Orthorhombic ZrIr2Si from first principles

The starting structure is a calculated one from the Open Quantum Materials Database.

Method
The geometry is from r2SCAN (our DFT code, 500 eV cutoff) under symmetry constraints. Single-point runs followed with the hybrid HSE06 (our DFT code). Values from PBEsol (our DFT code) and the machine-learned potential PET-MAD-S 1.6 follow a separate relaxation.

Computing times, on virtual CPUs of a shared AMD EPYC server
Method | k-points | One run
r2SCAN (our DFT code) | 10×10×5 | 71 s on 1 CPU
r2SCAN (VASP) | 10×10×5 | not given
PBEsol (our DFT code) | 10×10×5 | 55 s on 1 CPU
v2-sregTM (VASP) | 10×10×5 | not given
r2SCAN+SOC (our DFT code) | 10×10×5 | 94 s on 2 CPUs
HSE06 (our DFT code) | 10×10×5 | 81 s on 8 CPUs
PET-MAD-S 1.6 | n/a | under 1 s on 1 CPU
One run is the wall time to compute the 8-atom cell from scratch, at fixed geometry with those k-points, plus any analysis of its bands, orbitals and charges, which differs between methods.

HSE06 tends to make a metal's bands too wide and its moments too large, so a GGA is often nearer to measurement. The density of states is a broadened average over interpolated bands, and can be 20% or more from the value at the Fermi level itself.

Properties
Property | r2SCAN | HSE06 | PBEsol | PET-MAD-S 1.6
Formation energy (eV/atom) | −1.007 | n/a | −0.964 | −1.008
Volume per atom (Å³) | 15.51 | n/a | 15.29 | 15.48
Bulk modulus (GPa) | n/a | n/a | 250 | 217
Density of states at E_F (states/eV per atom) | 0.55 | 0.45 | 0.58 | n/a
Shear modulus (GPa) | n/a | n/a | 104 | 75
Debye temperature from elasticity (K) | n/a | n/a | 370 | 316
Highest phonon at Γ (cm⁻¹) | n/a | n/a | 409 | 408

It has no band gap in r2SCAN. It has none in HSE06 either.

Stability
At 0 K, PBEsol finds no imaginary vibration at the zone centre, though PET-MAD-S 1.6 finds it unstable, with imaginary vibration in a supercell of 64 atoms (down to 29i cm⁻¹).

Structure
{"space_group": "Cmcm (No. 63)", "abc_angstrom": [3.735, 9.63, 6.899], "angles": [90, 90, 90], "sites": [["Si", "4c", 0, 0.2757, 0.25], ["Zr", "4c", 0, 0.5588, 0.25], ["Ir", "8f", 0, 0.1395, 0.5469]]}